ZnHg2Te3 (I212121)

ZnHg2Te3 was modelled from ZnTe (P3121) by replacing 66.7% of the Zn by Hg in an ordered pattern.

r2SCAN: meta-GGA DFT (our DFT code), gave the structure
PBEsol: plane-wave DFT (our DFT code), relaxed for itself
PET-OMat-S: machine-learned potential, relaxed for itself

Computing times, on virtual CPUs of a shared AMD EPYC server
Method | k-points | One run
r2SCAN (our DFT code) | 7×7×7 | 3.4 min on 2 CPUs
r2SCAN (VASP) | 7×7×7 | not given
PBEsol (our DFT code) | 7×7×7 | 2.2 min on 2 CPUs
mBEEF (VASP) | 7×7×7 | not given
r2SCAN+rVV10 (VASP) | 7×7×7 | not given
HSE06 (our DFT code) | 7×7×7 | 2.9 min on 16 CPUs
HSE12 (VASP) | 4×4×4 | not given
PET-OMat-S | n/a | under 1 s on 1 CPU
One run is the wall time to compute the 12-atom cell from scratch, at fixed geometry with those k-points, plus any analysis of its bands, orbitals and charges, which differs between methods.

A machine-learned potential finds that this structure, once disturbed, distorts and gains at least 18 meV per atom. The density of states is a broadened average over interpolated bands, and can be 20% or more from the value at the Fermi level itself.

Method | Formation energy (eV/atom) | Volume per atom (Å³) | Density of states within 0.4 eV of E_F (states/eV per atom)
r2SCAN | −0.206 | 29.65 | 0.06
PBEsol | −0.136 | 28.65 | 0.07
PET-OMat-S | −0.156 | 30.61 | n/a

It has no band gap in r2SCAN, and the states at the Fermi level are mainly Te p. It has none in HSE06 either.

At 0 K, PET-OMat-S finds a vibration that is very soft or unstable.

The crystal is orthorhombic (I212121). Its primitive cell in POSCAR format:
ZnHg2Te3
1.0
-4.4491 0 0
0 7.8695 0
2.2246 -3.9347 -10.1638
Hg Zn Te
4 2 6
Direct
0.3333 0.8264 0.6667
0.8333 0.3403 0.6667
0.912 0.912 0.324
0.7547 0.2547 0.0094
0.4156 0.4156 0.3312
0.2511 0.7511 0.0022
0.1347 0.5833 0.1667
0.532 0.0833 0.1667
0.1663 0.1663 0.8327
0.6752 0.6752 0.8504
0.5003 0.0003 0.5007
0.9915 0.4915 0.4829